Relaxed structures: Ga4AlP2As3

Films of Ga4AlP2As3 with (11-20) faces were cut to different thicknesses. Each has the bulk's composition, and bare surfaces. Indices refer to the conventional cell of the ordered crystal (R3m). The in-plane lattice was held at the bulk's, and all atoms relaxed.

Ga4AlP2As3 (R3m), relaxed in PBEsol (VASP):
{"group": "R3m", "cell": {"a": 3.943, "c": 48.287}, "sites": [["Al", "3a", 0, 0, 0.3992], ["As", "3a", 0, 0, 0.5493], ["As", "3a", 0, 0, 0.7502], ["As", "3a", 0, 0, 0.9507], ["Ga", "3a", 0, 0, 0.0014], ["Ga", "3a", 0, 0, 0.1985], ["Ga", "3a", 0, 0, 0.5999], ["Ga", "3a", 0, 0, 0.8009], ["P", "3a", 0, 0, 0.1497], ["P", "3a", 0, 0, 0.3502]]}

The (11-20) surface of Ga4AlP2As3 (R3m), 3.9 Å film, relaxed in PBEsol (VASP):
20
Lattice="16.2559 0 0 -0.9562 6.7615 0 0 0 14.9714" pbc="T T F"
As 10.653 0.153 6.201
As 3.976 1.546 6.193
As 13.547 2.898 6.198
P 6.835 4.24 6.381
P 0.161 5.585 6.383
Ga 12.771 0.818 7.2
Ga 6.076 2.206 7.217
Ga 15.658 3.543 7.211
Ga 8.906 4.861 7.235
Al 2.217 6.265 7.257
Ga 9.385 1.48 7.737
Al 2.695 2.884 7.714
Ga 16.136 0.162 7.761
Ga 12.293 4.199 7.771
Ga 5.598 5.587 7.754
P 7.313 0.859 8.591
P 0.639 2.205 8.589
As 10.175 3.534 8.77
As 3.498 4.927 8.779
As 13.069 6.279 8.774

The (11-20) surface of Ga4AlP2As3 (R3m), 5.9 Å film, relaxed in PBEsol (VASP):
30
Lattice="16.2559 0 0 -0.9562 6.7615 0 0 0 16.9428" pbc="T T F"
As 10.447 0.365 6.216
As 3.812 1.734 6.222
As 13.417 3.079 6.212
P 6.68 4.375 6.358
P -0.008 5.748 6.354
Ga 12.756 0.824 6.828
Ga 6.095 2.183 6.909
Ga 15.7 3.546 6.893
Ga 8.896 4.865 6.852
Al 2.208 6.245 6.866
P 7.294 0.858 8.471
Ga 9.668 1.136 8.471
P 0.631 2.23 8.471
Al 3.01 2.491 8.471
As 10.184 3.554 8.471
Ga 12.65 3.844 8.471
As 3.486 4.918 8.471
Ga 5.94 5.249 8.471
As 13.061 6.283 8.471
Ga -0.738 6.621 8.471
Ga 6.095 2.183 10.034
Ga 12.756 0.824 10.115
Ga 15.7 3.546 10.05
Ga 8.896 4.865 10.091
Al 2.208 6.245 10.076
P 6.68 4.375 10.584
P -0.008 5.748 10.589
As 10.447 0.365 10.726
As 3.812 1.734 10.721
As 13.417 3.079 10.731

The (11-20) surface of Ga4AlP2As3 (R3m), 7.9 Å film, relaxed in PBEsol (VASP):
40
Lattice="16.2559 0 0 -0.9562 6.7615 0 0 0 18.9142" pbc="T T F"
As 10.463 0.352 6.164
As 3.826 1.715 6.162
As 13.407 3.084 6.168
P 6.653 4.383 6.389
P 0 5.746 6.38
Ga 12.723 0.876 6.913
Ga 6.044 2.217 7.019
Ga 15.635 3.583 7.004
Ga 8.844 4.917 6.951
Al 2.182 6.295 6.987
Ga 9.612 1.217 8.316
Al 2.938 2.572 8.295
Ga 12.545 3.94 8.318
Ga 5.88 5.319 8.417
Ga -0.798 6.689 8.394
P 7.268 0.905 8.513
P 0.585 2.277 8.516
As 10.116 3.607 8.525
As 13.023 6.338 8.525
As 3.444 4.962 8.556
As 10.594 0.227 10.389
As 3.923 1.581 10.358
As 13.501 2.957 10.389
P 6.79 4.286 10.401
P 0.107 5.658 10.398
Ga 6.358 1.938 10.497
Ga -0.32 3.308 10.52
Ga 13.023 0.559 10.597
Ga 9.134 4.598 10.598
Al 2.46 5.953 10.619
Ga 16.113 0.202 11.91
Al 2.66 2.914 11.927
Ga 5.566 5.598 11.896
Ga 9.322 1.536 11.963
Ga 12.245 4.257 12.001
P 7.131 1.003 12.525
P 0.478 2.365 12.534
As 9.984 3.733 12.75
As 12.929 6.465 12.747
As 3.348 5.095 12.753
